Relaxed structures: C6H6N2O4S

Shear strain was applied to C6H6N2O4S between [001] and [010]. The strain is the decrease of the right angle between them, in hundredths of a radian. Only the atoms relaxed in the strained cells.

C6H6N2O4S (Cc), relaxed in HSE06+D3 (VASP):
{"group": "Cc", "cell": {"a": 7.35, "b": 14.446, "c": 7.268, "beta": 93.51}, "sites": [["C", "4a", 0.0356, 0.404, 0.524], ["C", "4a", 0.1633, 0.4427, 0.0351], ["C", "4a", 0.1849, 0.462, 0.5494], ["C", "4a", 0.3425, 0.0358, 0.4803], ["C", "4a", 0.3631, 0.0592, 0.9881], ["C", "4a", 0.4916, 0.0955, 0.4999], ["H", "4a", 0.0516, 0.3297, 0.534], ["H", "4a", 0.0678, 0.2336, 0.2436], ["H", "4a", 0.245, 0.1035, 0.969], ["H", "4a", 0.2808, 0.3976, 0.0476], ["H", "4a", 0.3194, 0.4334, 0.5787], ["H", "4a", 0.3349, 0.2533, 0.7192], ["N", "4a", 0.1565, 0.0698, 0.4569], ["N", "4a", 0.4532, 0.2658, 0.6578], ["O", "4a", 0.0538, 0.0307, 0.3432], ["O", "4a", 0.1122, 0.1335, 0.5557], ["O", "4a", 0.1574, 0.2565, 0.9135], ["O", "4a", 0.3279, 0.2365, 0.3416], ["S", "4a", 0.4809, 0.2169, 0.465]]}

C6H6N2O4S (Cc), relaxed in rVV10 (our DFT code):
{"group": "Cc", "cell": {"a": 7.38, "b": 14.438, "c": 7.19, "beta": 94.01}, "sites": [["C", "4a", 0.0373, 0.4021, 0.525], ["C", "4a", 0.1654, 0.4431, 0.0364], ["C", "4a", 0.1873, 0.4608, 0.5509], ["C", "4a", 0.3424, 0.035, 0.4802], ["C", "4a", 0.3636, 0.0609, 0.9884], ["C", "4a", 0.4925, 0.0951, 0.5005], ["H", "4a", 0.0536, 0.3273, 0.5353], ["H", "4a", 0.0642, 0.232, 0.2498], ["H", "4a", 0.2452, 0.1057, 0.9694], ["H", "4a", 0.2833, 0.3977, 0.0487], ["H", "4a", 0.3224, 0.432, 0.5808], ["H", "4a", 0.3313, 0.2544, 0.7198], ["N", "4a", 0.1547, 0.0692, 0.4557], ["N", "4a", 0.4499, 0.2705, 0.6596], ["O", "4a", 0.0479, 0.027, 0.3442], ["O", "4a", 0.112, 0.1367, 0.5513], ["O", "4a", 0.162, 0.2541, 0.9135], ["O", "4a", 0.3265, 0.2384, 0.3308], ["S", "4a", 0.4809, 0.2186, 0.4622]]}

C6H6N2O4S (Cc), relaxed in r2SCAN+D3(BJ) (our DFT code):
{"group": "Cc", "cell": {"a": 7.367, "b": 14.403, "c": 7.161, "beta": 94.17}, "sites": [["C", "4a", 0.0351, 0.4024, 0.5249], ["C", "4a", 0.1645, 0.4438, 0.0353], ["C", "4a", 0.1852, 0.4604, 0.5497], ["C", "4a", 0.3428, 0.0353, 0.4809], ["C", "4a", 0.3625, 0.0602, 0.9889], ["C", "4a", 0.4926, 0.0949, 0.5006], ["H", "4a", 0.0505, 0.3278, 0.5356], ["H", "4a", 0.0642, 0.233, 0.2483], ["H", "4a", 0.2437, 0.1042, 0.9706], ["H", "4a", 0.2823, 0.3988, 0.0467], ["H", "4a", 0.3195, 0.4314, 0.5787], ["H", "4a", 0.3327, 0.2531, 0.7172], ["N", "4a", 0.1567, 0.0702, 0.4575], ["N", "4a", 0.4509, 0.2682, 0.658], ["O", "4a", 0.0499, 0.0289, 0.348], ["O", "4a", 0.117, 0.1371, 0.5523], ["O", "4a", 0.1609, 0.2561, 0.9148], ["O", "4a", 0.3294, 0.2367, 0.3319], ["S", "4a", 0.4819, 0.2172, 0.4626]]}

C6H6N2O4S (Cc), +0.75% shear strain between [001] and [010], relaxed in HSE06+D3 (VASP):
38
Lattice="0.2147 -7.2274 3.6693 0.2694 7.2293 3.6691 -7.2649 -0.027 0.0379" pbc="T T T"
H -2.993 -0.988 1.346
H -6.612 0.948 1.37
H -6.837 -1.494 1.644
H -3.186 1.455 1.622
C -3.133 -0.57 2.333
C -6.757 0.531 2.356
O -0.476 -3.51 2.511
C -6.86 -0.845 2.509
C -3.217 0.806 2.487
O -4.079 3.503 2.524
O -3.064 -5.299 2.854
O -6.654 5.259 2.877
H -5.295 -3.863 3.197
H -1.635 3.829 3.178
H -3.181 -2.479 3.32
H -6.778 2.439 3.346
C -3.242 -1.404 3.432
C -6.854 1.365 3.457
C 0.236 -1.375 3.73
C -3.381 1.365 3.745
S -0.017 -3.13 3.805
S -3.624 3.122 3.82
N -5.866 -3.863 4.038
N -2.208 3.826 4.019
C -3.411 -0.866 4.697
C 0.235 0.856 4.684
C 0.178 -0.517 4.829
C -3.451 0.507 4.844
H -5.364 -3.677 4.904
O -0.839 -3.415 4.93
O -4.449 3.409 4.943
H -1.708 3.643 4.886
H -3.489 -1.502 5.568
H 0.165 1.492 5.555
N 0.092 -1.014 6.192
N -3.527 1.002 6.208
O -0.678 -0.444 6.953
O -4.296 0.434 6.97

C6H6N2O4S (Cc), +0.75% shear strain between [001] and [010], relaxed in rVV10 (our DFT code):
38
Lattice="0.2314 -7.2181 3.6808 0.2856 7.22 3.6808 -7.19 -0.027 0.0005" pbc="T T T"
H -2.92 -0.987 1.303
H -6.502 0.947 1.308
H -6.731 -1.511 1.598
H -3.117 1.473 1.596
C -3.067 -0.572 2.298
C -6.654 0.532 2.302
O -0.462 -3.553 2.494
C -6.757 -0.854 2.465
C -3.151 0.816 2.463
O -4.027 3.545 2.489
O -3.051 -5.257 2.855
O -6.607 5.217 2.861
H -5.182 -3.895 3.213
H -1.56 3.861 3.213
H -3.129 -2.502 3.277
H -6.686 2.462 3.285
C -3.186 -1.421 3.4
C -6.759 1.382 3.406
C 0.257 -1.375 3.738
C -3.321 1.365 3.736
S -0.017 -3.158 3.825
S -3.587 3.149 3.823
N -5.772 -3.934 4.054
N -2.152 3.897 4.054
C -3.358 -0.889 4.679
C 0.25 0.878 4.684
C 0.192 -0.506 4.842
C -3.396 0.495 4.839
H -5.277 -3.7 4.926
H -1.659 3.665 4.928
O -0.881 -3.442 4.963
O -4.454 3.436 4.957
H -3.44 -1.537 5.549
H 0.176 1.526 5.555
N 0.108 -0.998 6.224
N -3.474 0.986 6.221
O -0.637 -0.385 7.008
O -4.216 0.373 7.009

C6H6N2O4S (Cc), +0.75% shear strain between [001] and [010], relaxed in r2SCAN+D3(BJ) (our DFT code):
38
Lattice="0.233 -7.2046 3.6757 0.2868 7.2066 3.6757 -7.1553 -0.0269 -0.0047" pbc="T T T"
H -2.927 -1 1.324
H -6.491 0.96 1.326
H -6.718 -1.484 1.598
H -3.121 1.446 1.599
C -3.062 -0.581 2.311
C -6.632 0.542 2.312
O -0.45 -3.511 2.495
C -6.735 -0.836 2.464
C -3.146 0.798 2.465
O -3.997 3.502 2.488
O -3.022 -5.245 2.811
O -6.562 5.205 2.813
H -5.164 -3.869 3.201
H -1.56 3.837 3.204
H -3.108 -2.492 3.299
H -6.648 2.452 3.302
C -3.169 -1.418 3.413
C -6.725 1.378 3.415
C 0.259 -1.366 3.731
C -3.302 1.356 3.727
S -0.011 -3.127 3.81
S -3.563 3.119 3.805
N -5.751 -3.889 4.033
N -2.147 3.853 4.036
C -3.332 -0.879 4.681
C 0.258 0.869 4.688
C 0.201 -0.507 4.832
C -3.369 0.497 4.827
H -5.264 -3.67 4.901
O -0.866 -3.407 4.932
O -4.421 3.401 4.923
H -1.663 3.636 4.905
H -3.405 -1.513 5.554
H 0.193 1.503 5.561
N 0.126 -1.01 6.199
N -3.437 0.999 6.194
O -0.604 -0.415 6.981
O -4.164 0.404 6.98

C6H6N2O4S (Cc), +1.5% shear strain between [001] and [010], relaxed in HSE06+D3 (VASP):
38
Lattice="0.1873 -7.2264 3.6695 0.2967 7.2303 3.6689 -7.2649 -0.054 0.0379" pbc="T T T"
H -2.993 -1.005 1.347
H -6.6 0.924 1.375
H -6.841 -1.516 1.647
H -3.172 1.439 1.622
C -3.133 -0.586 2.333
C -6.751 0.506 2.361
O -0.493 -3.501 2.511
C -6.863 -0.869 2.513
C -3.209 0.792 2.488
O -4.063 3.485 2.518
O -3.086 -5.313 2.852
O -6.635 5.234 2.881
H -5.312 -3.886 3.19
H -1.626 3.82 3.174
H -3.199 -2.493 3.319
C -3.252 -1.419 3.432
H -6.763 2.414 3.351
C -6.845 1.34 3.461
C 0.227 -1.371 3.732
C -3.372 1.351 3.745
S -0.03 -3.125 3.804
S -3.612 3.108 3.815
N -5.88 -3.888 4.033
N -2.197 3.814 4.015
C -3.417 -0.879 4.697
C 0.238 0.858 4.688
C 0.171 -0.514 4.831
C -3.448 0.494 4.843
H -5.377 -3.705 4.899
O -0.85 -3.411 4.931
O -4.439 3.4 4.935
H -1.699 3.636 4.884
H -3.502 -1.515 5.567
H 0.169 1.494 5.559
N 0.087 -1.01 6.195
N -3.521 0.988 6.207
O -0.684 -0.44 6.953
O -4.286 0.417 6.971

C6H6N2O4S (Cc), +1.5% shear strain between [001] and [010], relaxed in r2SCAN+D3(BJ) (our DFT code):
38
Lattice="0.206 -7.2037 3.6757 0.3138 7.2075 3.6757 -7.1553 -0.0538 -0.0047" pbc="T T T"
H -2.933 -1.017 1.325
H -6.483 0.937 1.329
H -6.726 -1.506 1.599
H -3.111 1.429 1.598
C -3.066 -0.598 2.311
C -6.628 0.518 2.315
O -0.466 -3.504 2.494
C -6.739 -0.859 2.466
C -3.14 0.782 2.464
O -3.981 3.487 2.483
O -3.043 -5.255 2.807
O -6.544 5.178 2.816
H -5.177 -3.891 3.197
H -1.548 3.826 3.203
H -3.126 -2.508 3.3
H -6.63 2.428 3.308
C -3.179 -1.432 3.414
C -6.715 1.354 3.419
C 0.25 -1.362 3.732
C -3.293 1.341 3.726
S -0.023 -3.123 3.809
S -3.551 3.106 3.802
N -5.762 -3.912 4.029
N -2.137 3.839 4.034
C -3.338 -0.893 4.682
C 0.263 0.871 4.691
C 0.197 -0.505 4.834
C -3.366 0.484 4.827
H -5.274 -3.695 4.897
O -0.877 -3.4 4.932
O -4.41 3.39 4.918
H -1.653 3.626 4.904
H -3.415 -1.526 5.555
H 0.201 1.504 5.565
N 0.119 -1.008 6.2
N -3.429 0.987 6.194
O -0.613 -0.414 6.981
O -4.152 0.393 6.982

C6H6N2O4S (Cc), +2.25% shear strain between [001] and [010], relaxed in HSE06+D3 (VASP):
38
Lattice="0.16 -7.2254 3.6696 0.3241 7.2312 3.6688 -7.2649 -0.081 0.0379" pbc="T T T"
H -2.999 -1.014 1.343
H -6.594 0.894 1.375
H -6.851 -1.545 1.647
H -3.163 1.43 1.62
C -3.136 -0.596 2.33
C -6.747 0.478 2.361
O -0.507 -3.504 2.514
C -6.869 -0.896 2.512
C -3.204 0.782 2.485
O -4.046 3.479 2.515
O -3.109 -5.322 2.848
O -6.614 5.205 2.885
H -5.324 -3.909 3.194
H -1.608 3.809 3.18
H -3.215 -2.504 3.315
C -3.261 -1.429 3.428
H -6.744 2.385 3.352
C -6.834 1.312 3.463
C 0.217 -1.372 3.733
C -3.363 1.342 3.743
S -0.043 -3.125 3.807
S -3.6 3.1 3.814
N -5.893 -3.915 4.036
N -2.183 3.802 4.019
C -3.422 -0.889 4.694
C 0.243 0.857 4.689
C 0.168 -0.515 4.833
C -3.445 0.484 4.841
H -5.389 -3.728 4.901
O -0.862 -3.408 4.936
O -4.431 3.39 4.931
H -1.688 3.621 4.889
H -3.509 -1.525 5.563
H 0.179 1.494 5.56
N 0.081 -1.01 6.197
N -3.517 0.978 6.205
O -0.693 -0.44 6.953
O -4.279 0.406 6.97

C6H6N2O4S (Cc), +2.25% shear strain between [001] and [010], relaxed in r2SCAN+D3(BJ) (our DFT code):
38
Lattice="0.1791 -7.2027 3.6757 0.3407 7.2085 3.6758 -7.1553 -0.0807 -0.0047" pbc="T T T"
H -2.939 -1.026 1.321
H -6.474 0.906 1.331
H -6.734 -1.535 1.601
H -3.1 1.421 1.597
C -3.07 -0.607 2.308
C -6.622 0.489 2.316
O -0.48 -3.504 2.499
C -6.744 -0.888 2.467
C -3.133 0.773 2.463
O -3.967 3.479 2.482
O -3.063 -5.268 2.805
O -6.528 5.149 2.819
H -5.19 -3.913 3.2
H -1.534 3.815 3.205
H -3.144 -2.518 3.294
H -6.612 2.398 3.31
C -3.189 -1.442 3.409
C -6.704 1.325 3.421
C 0.242 -1.363 3.733
C -3.285 1.332 3.725
S -0.036 -3.122 3.812
S -3.539 3.097 3.801
N -5.776 -3.938 4.032
N -2.124 3.828 4.035
C -3.346 -0.903 4.678
C 0.269 0.871 4.692
C 0.194 -0.505 4.835
C -3.362 0.474 4.825
H -5.287 -3.718 4.899
O -0.887 -3.399 4.935
O -4.399 3.381 4.916
H -1.641 3.614 4.906
H -3.427 -1.536 5.549
H 0.21 1.504 5.566
N 0.11 -1.008 6.202
N -3.422 0.975 6.192
O -0.622 -0.412 6.981
O -4.143 0.379 6.982
